Relaxed structures: MgGeN2

In MgGeN2, every Mg atom was replaced by Zn or Sn. Each began in the structure of MgGeN2, and the atoms and the lattice relaxed within its symmetry.

SnGeN2 (R3m), relaxed in PBEsol (VASP):
{"group": "R3m", "cell": {"a": 3.161, "c": 22.84}, "sites": [["Ge", "3a", 0, 0, 0.0148], ["N", "3a", 0, 0, 0.0961], ["N", "3a", 0, 0, 0.6575], ["Sn", "3a", 0, 0, 0.4815]]}
